Relaxed structures: Ru2Rh9Pt

One point defect at a time was put into Ru2Rh9Pt: Rh vacancy (site 1 of 4); Rh vacancy (site 3 of 4); Rh vacancy (site 4 of 4). The perfect cell has 48 atoms. Its lattice was held, and the atoms relaxed.

Ru2Rh9Pt (P4/mmm), relaxed in r2SCAN:
{"group": "P4/mmm", "cell": {"a": 3.803, "c": 11.455}, "sites": [["Pt", "1a", 0, 0, 0], ["Rh", "1c", 0.5, 0.5, 0], ["Rh", "2e", 0, 0.5, 0.5], ["Rh", "2h", 0.5, 0.5, 0.3361], ["Rh", "4i", 0, 0.5, 0.1719], ["Ru", "2g", 0, 0, 0.3308]]}

Ru2Rh9Pt (P4/mmm), relaxed in PBEsol:
{"group": "P4/mmm", "cell": {"a": 3.785, "c": 11.39}, "sites": [["Pt", "1a", 0, 0, 0], ["Rh", "1c", 0.5, 0.5, 0], ["Rh", "2e", 0, 0.5, 0.5], ["Rh", "2h", 0.5, 0.5, 0.3357], ["Rh", "4i", 0, 0.5, 0.1715], ["Ru", "2g", 0, 0, 0.3312]]}

Ru2Rh9Pt (P4/mmm), relaxed in r2SCAN+D3(BJ):
{"group": "P4/mmm", "cell": {"a": 3.788, "c": 11.408}, "sites": [["Pt", "1a", 0, 0, 0], ["Rh", "1c", 0.5, 0.5, 0], ["Rh", "2e", 0, 0.5, 0.5], ["Rh", "2h", 0.5, 0.5, 0.336], ["Rh", "4i", 0, 0.5, 0.1717], ["Ru", "2g", 0, 0, 0.3309]]}

A neutral Rh vacancy (site 1 of 4) in Ru2Rh9Pt (P4/mmm), 48-atom cell, relaxed in r2SCAN:
{"group": "I4/mmm", "cell": {"a": 7.606, "c": 22.91}, "sites": [["Pt", "8h", 0.2464, 0.2464, 0.5], ["Rh", "2a", 0, 0, 0], ["Rh", "4c", 0, 0.5, 0], ["Rh", "4e", 0, 0, 0.1676], ["Rh", "4e", 0, 0, 0.3332], ["Rh", "8g", 0, 0.5, 0.1679], ["Rh", "16n", 0, 0.2501, 0.2505], ["Rh", "16n", 0, 0.2502, 0.4146], ["Rh", "16n", 0, 0.2502, 0.0856], ["Ru", "16m", 0.25, 0.25, 0.1651]]}

A neutral Rh vacancy (site 1 of 4) in Ru2Rh9Pt (P4/mmm), 48-atom cell, relaxed in PBEsol:
{"group": "I4/mmm", "cell": {"a": 7.569, "c": 22.779}, "sites": [["Pt", "8h", 0.2462, 0.2462, 0.5], ["Rh", "2a", 0, 0, 0], ["Rh", "4c", 0, 0.5, 0], ["Rh", "4e", 0, 0, 0.1675], ["Rh", "4e", 0, 0, 0.3332], ["Rh", "8g", 0, 0.5, 0.1677], ["Rh", "16n", 0, 0.25, 0.4147], ["Rh", "16n", 0, 0.2501, 0.2505], ["Rh", "16n", 0, 0.2501, 0.0853], ["Ru", "16m", 0.2499, 0.2499, 0.1653]]}

A neutral Rh vacancy (site 1 of 4) in Ru2Rh9Pt (P4/mmm), 48-atom cell, relaxed in r2SCAN+D3(BJ):
{"group": "I4/mmm", "cell": {"a": 7.575, "c": 22.816}, "sites": [["Pt", "8h", 0.246, 0.246, 0.5], ["Rh", "2a", 0, 0, 0], ["Rh", "4c", 0, 0.5, 0], ["Rh", "4e", 0, 0, 0.1676], ["Rh", "4e", 0, 0, 0.3331], ["Rh", "8g", 0, 0.5, 0.1678], ["Rh", "16n", 0, 0.2498, 0.4148], ["Rh", "16n", 0, 0.2501, 0.2505], ["Rh", "16n", 0, 0.2502, 0.0855], ["Ru", "16m", 0.25, 0.25, 0.1652]]}

A neutral Rh vacancy (site 3 of 4) in Ru2Rh9Pt (P4/mmm), 48-atom cell, relaxed in r2SCAN:
{"group": "I4mm", "cell": {"a": 7.606, "c": 22.91}, "sites": [["Pt", "8c", 0.2497, 0.2497, 0.2503], ["Rh", "2a", 0, 0, 0.0822], ["Rh", "2a", 0, 0, 0.2514], ["Rh", "2a", 0, 0, 0.5805], ["Rh", "2a", 0, 0, 0.75], ["Rh", "2a", 0, 0, 0.9177], ["Rh", "4b", 0, 0.5, 0.0814], ["Rh", "4b", 0, 0.5, 0.2501], ["Rh", "4b", 0, 0.5, 0.4177], ["Rh", "8d", 0, 0.2448, 0.338], ["Rh", "8d", 0, 0.248, 0.4984], ["Rh", "8d", 0, 0.2499, 0.6635], ["Rh", "8d", 0, 0.2501, 0.0004], ["Rh", "8d", 0, 0.2507, 0.8355], ["Rh", "8d", 0, 0.2507, 0.1645], ["Ru", "8c", 0.2491, 0.2491, 0.4157], ["Ru", "8c", 0.2499, 0.2499, 0.0841]]}

A neutral Rh vacancy (site 3 of 4) in Ru2Rh9Pt (P4/mmm), 48-atom cell, relaxed in PBEsol:
{"group": "I4mm", "cell": {"a": 7.569, "c": 22.779}, "sites": [["Pt", "8c", 0.2497, 0.2497, 0.2503], ["Rh", "2a", 0, 0, 0.0823], ["Rh", "2a", 0, 0, 0.2512], ["Rh", "2a", 0, 0, 0.5808], ["Rh", "2a", 0, 0, 0.7499], ["Rh", "2a", 0, 0, 0.9176], ["Rh", "4b", 0, 0.5, 0.0815], ["Rh", "4b", 0, 0.5, 0.2503], ["Rh", "4b", 0, 0.5, 0.4176], ["Rh", "8d", 0, 0.2453, 0.3376], ["Rh", "8d", 0, 0.2481, 0.4985], ["Rh", "8d", 0, 0.25, 0.6637], ["Rh", "8d", 0, 0.25, 0.0003], ["Rh", "8d", 0, 0.2505, 0.8355], ["Rh", "8d", 0, 0.2507, 0.1646], ["Ru", "8c", 0.2489, 0.2489, 0.4159], ["Ru", "8c", 0.25, 0.25, 0.0839]]}

A neutral Rh vacancy (site 3 of 4) in Ru2Rh9Pt (P4/mmm), 48-atom cell, relaxed in r2SCAN+D3(BJ):
{"group": "I4mm", "cell": {"a": 7.575, "c": 22.816}, "sites": [["Pt", "8c", 0.2497, 0.2497, 0.2503], ["Rh", "2a", 0, 0, 0.0822], ["Rh", "2a", 0, 0, 0.2513], ["Rh", "2a", 0, 0, 0.5806], ["Rh", "2a", 0, 0, 0.75], ["Rh", "2a", 0, 0, 0.9177], ["Rh", "4b", 0, 0.5, 0.0814], ["Rh", "4b", 0, 0.5, 0.2502], ["Rh", "4b", 0, 0.5, 0.4177], ["Rh", "8d", 0, 0.2447, 0.338], ["Rh", "8d", 0, 0.2478, 0.4983], ["Rh", "8d", 0, 0.2499, 0.6636], ["Rh", "8d", 0, 0.25, 0.0003], ["Rh", "8d", 0, 0.2507, 0.8355], ["Rh", "8d", 0, 0.2507, 0.1646], ["Ru", "8c", 0.2487, 0.2487, 0.4158], ["Ru", "8c", 0.2499, 0.2499, 0.0841]]}

A neutral Rh vacancy (site 4 of 4) in Ru2Rh9Pt (P4/mmm), 48-atom cell, relaxed in r2SCAN:
{"group": "Imm2", "cell": {"a": 7.606, "b": 7.606, "c": 22.91}, "sites": [["Pt", "4c", 0.245, 0, 0.252], ["Pt", "4c", 0.2499, 0.5, 0.2501], ["Rh", "2a", 0, 0, 0.0003], ["Rh", "2a", 0, 0, 0.1651], ["Rh", "2a", 0, 0, 0.4991], ["Rh", "2a", 0, 0, 0.6644], ["Rh", "2a", 0, 0, 0.8356], ["Rh", "2b", 0, 0.5, 0.1641], ["Rh", "2b", 0, 0.5, 0.3361], ["Rh", "2b", 0, 0.5, 0.4993], ["Rh", "2b", 0, 0.5, 0.6645], ["Rh", "2b", 0, 0.5, 0.8359], ["Rh", "2b", 0, 0.5, 0.9981], ["Rh", "4d", 0, 0.2456, 0.4169], ["Rh", "4d", 0, 0.2478, 0.9179], ["Rh", "4d", 0, 0.249, 0.251], ["Rh", "4d", 0, 0.2507, 0.5815], ["Rh", "4d", 0, 0.2511, 0.0827], ["Rh", "4d", 0, 0.2517, 0.7497], ["Rh", "8e", 0.2479, 0.2478, 0.3358], ["Rh", "8e", 0.2495, 0.25, 0.6643], ["Rh", "8e", 0.2499, 0.2495, 0], ["Ru", "4c", 0.248, 0, 0.4144], ["Ru", "4c", 0.2493, 0.5, 0.0839], ["Ru", "4c", 0.2493, 0.5, 0.585], ["Ru", "4c", 0.25, 0.5, 0.4154]]}

A neutral Rh vacancy (site 4 of 4) in Ru2Rh9Pt (P4/mmm), 48-atom cell, relaxed in PBEsol:
{"group": "Imm2", "cell": {"a": 7.569, "b": 7.569, "c": 22.779}, "sites": [["Pt", "4c", 0.2451, 0.5, 0.2519], ["Pt", "4c", 0.2499, 0, 0.2502], ["Rh", "2a", 0, 0, 0.1644], ["Rh", "2a", 0, 0, 0.3359], ["Rh", "2a", 0, 0, 0.4993], ["Rh", "2a", 0, 0, 0.6647], ["Rh", "2a", 0, 0, 0.8357], ["Rh", "2a", 0, 0, 0.9983], ["Rh", "2b", 0, 0.5, 0.0003], ["Rh", "2b", 0, 0.5, 0.1652], ["Rh", "2b", 0, 0.5, 0.4991], ["Rh", "2b", 0, 0.5, 0.6645], ["Rh", "2b", 0, 0.5, 0.8355], ["Rh", "4d", 0, 0.2484, 0.7498], ["Rh", "4d", 0, 0.249, 0.0827], ["Rh", "4d", 0, 0.2494, 0.5817], ["Rh", "4d", 0, 0.2509, 0.2509], ["Rh", "4d", 0, 0.2518, 0.9177], ["Rh", "4d", 0, 0.2539, 0.4169], ["Rh", "8e", 0.248, 0.2521, 0.3357], ["Rh", "8e", 0.2495, 0.2499, 0.6645], ["Rh", "8e", 0.2499, 0.2504, 0], ["Ru", "4c", 0.2479, 0.5, 0.4146], ["Ru", "4c", 0.2493, 0, 0.5848], ["Ru", "4c", 0.2493, 0, 0.0838], ["Ru", "4c", 0.25, 0.5, 0.9156]]}

A neutral Rh vacancy (site 4 of 4) in Ru2Rh9Pt (P4/mmm), 48-atom cell, relaxed in r2SCAN+D3(BJ):
{"group": "Imm2", "cell": {"a": 7.575, "b": 7.575, "c": 22.816}, "sites": [["Pt", "4c", 0.2447, 0.5, 0.252], ["Pt", "4c", 0.2499, 0, 0.2501], ["Rh", "2a", 0, 0, 0.1642], ["Rh", "2a", 0, 0, 0.3361], ["Rh", "2a", 0, 0, 0.4992], ["Rh", "2a", 0, 0, 0.6646], ["Rh", "2a", 0, 0, 0.8359], ["Rh", "2a", 0, 0, 0.9981], ["Rh", "2b", 0, 0.5, 0.0003], ["Rh", "2b", 0, 0.5, 0.1652], ["Rh", "2b", 0, 0.5, 0.4991], ["Rh", "2b", 0, 0.5, 0.6644], ["Rh", "2b", 0, 0.5, 0.8355], ["Rh", "4d", 0, 0.2483, 0.7498], ["Rh", "4d", 0, 0.2489, 0.0827], ["Rh", "4d", 0, 0.2493, 0.5815], ["Rh", "4d", 0, 0.2512, 0.2511], ["Rh", "4d", 0, 0.2521, 0.9178], ["Rh", "4d", 0, 0.2547, 0.4168], ["Rh", "8e", 0.2476, 0.2525, 0.3358], ["Rh", "8e", 0.2495, 0.25, 0.6644], ["Rh", "8e", 0.2499, 0.2505, 0], ["Ru", "4c", 0.2476, 0.5, 0.4143], ["Ru", "4c", 0.2493, 0, 0.0839], ["Ru", "4c", 0.2493, 0, 0.585], ["Ru", "4c", 0.25, 0.5, 0.9155]]}
